Relaxed structures: RbO4I

Films of RbO4I with (001) faces were cut to different thicknesses. Each has the bulk's composition, and bare surfaces. The in-plane lattice was held at the bulk's, and all atoms relaxed.

The (001) surface of RbO4I (I41/a), 6.5 Å film, relaxed in HSE06 (VASP):
12
Lattice="6.0083 0 0 0 6.0083 0 0 0 18.2782" pbc="T T F"
O 5.225 1.79 6.562
O 0.783 4.218 6.562
Rb 3.004 0 7.458
I 0 3.004 7.561
O 1.25 2.223 8.536
O 4.758 3.785 8.536
O 4.758 0.781 9.743
O 1.25 5.227 9.743
I 0 0 10.717
Rb 3.004 3.004 10.82
O 0.783 1.214 11.716
O 5.225 4.794 11.716

The (001) surface of RbO4I (I41/a), 6.5 Å film, relaxed in PBEsol (GPAW):
12
Lattice="5.9718 0 0 0 5.9718 0 0 0 18.2782" pbc="T T F"
O 5.142 1.754 6.571
O 0.83 4.217 6.571
Rb 2.986 0 7.459
I 0 2.986 7.616
O 1.283 2.144 8.612
O 4.688 3.828 8.612
O 4.688 0.842 9.666
O 1.283 5.13 9.666
I 0 0 10.663
Rb 2.986 2.986 10.82
O 0.83 1.231 11.707
O 5.142 4.74 11.707

The (001) surface of RbO4I (I41/a), 6.5 Å film, relaxed in r2SCAN (VASP):
12
Lattice="5.9494 0 0 0 5.9494 0 0 0 18.2782" pbc="T T F"
O 5.159 1.76 6.608
O 0.79 4.19 6.608
Rb 2.975 0 7.438
I 0 2.975 7.626
O 1.259 2.173 8.602
O 4.69 3.776 8.602
O 4.69 0.802 9.676
O 1.259 5.148 9.676
I 0 0 10.653
Rb 2.975 2.975 10.84
O 0.79 1.215 11.671
O 5.159 4.735 11.671

The (001) surface of RbO4I (I41/a), 9.7 Å film, relaxed in HSE06 (VASP):
18
Lattice="6.0083 0 0 0 6.0083 0 0 0 21.5088" pbc="T T F"
O 5.22 1.788 6.508
O 0.788 4.22 6.508
Rb 3.004 0 7.454
I 0 3.004 7.501
O 1.242 2.224 8.485
O 4.766 3.784 8.485
O 4.741 0.72 9.765
O 1.267 5.289 9.765
I 0 0 10.754
Rb 3.004 3.004 10.754
O 0.72 1.267 11.743
O 5.289 4.741 11.743
O 3.784 1.242 13.024
O 2.224 4.766 13.024
I 3.004 0 14.007
Rb 0 3.004 14.055
O 1.788 0.788 15.001
O 4.22 5.22 15.001

The (001) surface of RbO4I (I41/a), 9.7 Å film, relaxed in PBEsol (GPAW):
18
Lattice="5.9718 0 0 0 5.9718 0 0 0 21.5088" pbc="T T F"
O 5.133 1.752 6.54
O 0.839 4.22 6.54
Rb 2.986 0 7.492
I 0 2.986 7.575
O 1.273 2.145 8.583
O 4.699 3.826 8.583
O 4.679 0.779 9.733
O 1.293 5.193 9.733
I 0 0 10.754
Rb 2.986 2.986 10.754
O 0.779 1.293 11.775
O 5.193 4.679 11.775
O 3.826 1.273 12.926
O 2.145 4.699 12.926
I 2.986 0 13.934
Rb 0 2.986 14.016
O 1.752 0.839 14.969
O 4.22 5.133 14.969

The (001) surface of RbO4I (I41/a), 9.7 Å film, relaxed in r2SCAN (VASP):
18
Lattice="5.9494 0 0 0 5.9494 0 0 0 21.5088" pbc="T T F"
O 5.143 1.762 6.586
O 0.806 4.187 6.586
Rb 2.975 0 7.484
I 0 2.975 7.594
O 1.246 2.167 8.579
O 4.704 3.782 8.579
O 4.685 0.747 9.754
O 1.265 5.203 9.754
I 0 0 10.754
Rb 2.975 2.975 10.754
O 0.747 1.265 11.754
O 5.203 4.685 11.754
O 3.782 1.246 12.929
O 2.167 4.704 12.929
I 2.975 0 13.915
Rb 0 2.975 14.024
O 1.762 0.806 14.923
O 4.187 5.143 14.923
